Relaxed structures: Li2O

Hydrostatic pressure was applied to Li2O. The atoms and the lattice relaxed at each pressure.

Li2O (Fm-3m), at 4 GPa, relaxed in r2SCAN (VASP):
{"group": "Fm-3m", "cell": {"a": 4.513}, "sites": [["Li", "8c", 0.25, 0.25, 0.25], ["O", "4a", 0, 0, 0]]}

Li2O (Fm-3m), at 4 GPa, relaxed in PBEsol (GPAW):
{"group": "Fm-3m", "cell": {"a": 4.579}, "sites": [["Li", "8c", 0.25, 0.25, 0.25], ["O", "4a", 0, 0, 0]]}

Li2O (Fm-3m), at 8 GPa, relaxed in r2SCAN (VASP):
{"group": "Fm-3m", "cell": {"a": 4.464}, "sites": [["Li", "8c", 0.25, 0.25, 0.25], ["O", "4a", 0, 0, 0]]}

Li2O (Fm-3m), at 8 GPa, relaxed in PBEsol (GPAW):
{"group": "Fm-3m", "cell": {"a": 4.521}, "sites": [["Li", "8c", 0.25, 0.25, 0.25], ["O", "4a", 0, 0, 0]]}

Li2O (Fm-3m), at 12 GPa, relaxed in r2SCAN (VASP):
{"group": "Fm-3m", "cell": {"a": 4.42}, "sites": [["Li", "8c", 0.25, 0.25, 0.25], ["O", "4a", 0, 0, 0]]}

Li2O (Fm-3m), at 12 GPa, relaxed in PBEsol (GPAW):
{"group": "Fm-3m", "cell": {"a": 4.471}, "sites": [["Li", "8c", 0.25, 0.25, 0.25], ["O", "4a", 0, 0, 0]]}

Li2O (Fm-3m), at 16 GPa, relaxed in r2SCAN (VASP):
{"group": "Fm-3m", "cell": {"a": 4.379}, "sites": [["Li", "8c", 0.25, 0.25, 0.25], ["O", "4a", 0, 0, 0]]}

Li2O (Fm-3m), at 16 GPa, relaxed in PBEsol (GPAW):
{"group": "Fm-3m", "cell": {"a": 4.428}, "sites": [["Li", "8c", 0.25, 0.25, 0.25], ["O", "4a", 0, 0, 0]]}
